Crystal record: U3FePt2Ga3 (P-6)

This crystal was modelled from UNiGa (P-62m) by replacing Ni by Pt, then replacing 33.3% of the Pt by Fe in an ordered pattern.

How was it computed?
We optimised the atoms and lattice with plane-wave PBEsol in our DFT code, keeping the symmetry. For comparison we relaxed it with the machine-learned potential PET-OMat-S.

Computing times, on virtual CPUs of a shared AMD EPYC server
Method | k-points | One run
PBEsol (our DFT code) | 5×5×7 | 85 s on 2 CPUs
r2SCAN (VASP) | 5×5×7 | not given
PET-OMat-S | n/a | under 1 s on 1 CPU
One run is the wall time to compute the 9-atom cell from scratch, at fixed geometry with those k-points, plus any analysis of its bands, orbitals and charges, which differs between methods.

Several 5f metals to which DFT gives moments, such as δ-Pu and UAl2, really have no magnetic order. Spin-orbit coupling is strong in a 5f shell, and a method leaves it out unless its name or settings say otherwise. PBEsol: Without a Hubbard U, the 5f levels lie too near the Fermi level, and PBEsol's volumes for magnetic 5f compounds are typically 4 to 5% below the measured ones. Bulk U3FePt2Ga3 was computed with parallel spins. At its relaxed geometry under PBEsol, the lower of two antiparallel starts ends within 15 meV per magnetic atom, so the true order is left open.

Where are the atoms?
{"space_group": "P-6 (No. 174)", "abc_angstrom": [6.756, 6.756, 4.012], "angles": [90, 90, 120], "sites": [["Fe", "1c", 0.3333, 0.6667, 0], ["Pt", "1e", 0.6667, 0.3333, 0], ["Pt", "1b", 0, 0, 0.5], ["Ga", "3j", 0.0057, 0.2475, 0], ["U", "3k", 0.0265, 0.5819, 0.5]]}

What does the calculation predict?
Formation energy (eV/atom): PET-OMat-S gives −0.524
Volume per atom (Å³): PET-OMat-S gives 18.43
Bulk modulus (GPa): PET-OMat-S gives 123

The hybrid HSE06 in our DFT code has no result, as its electronic state failed the program's own checks. The hybrid HISS in our DFT code has no result, as its electronic state failed the program's own checks.

What is known of its stability?
At 0 K, PET-OMat-S finds no imaginary vibration in a supercell of 72 atoms. Its PBEsol energy of mixing from UPtGa and UFeGa in the P-62m structure is −22 meV/atom.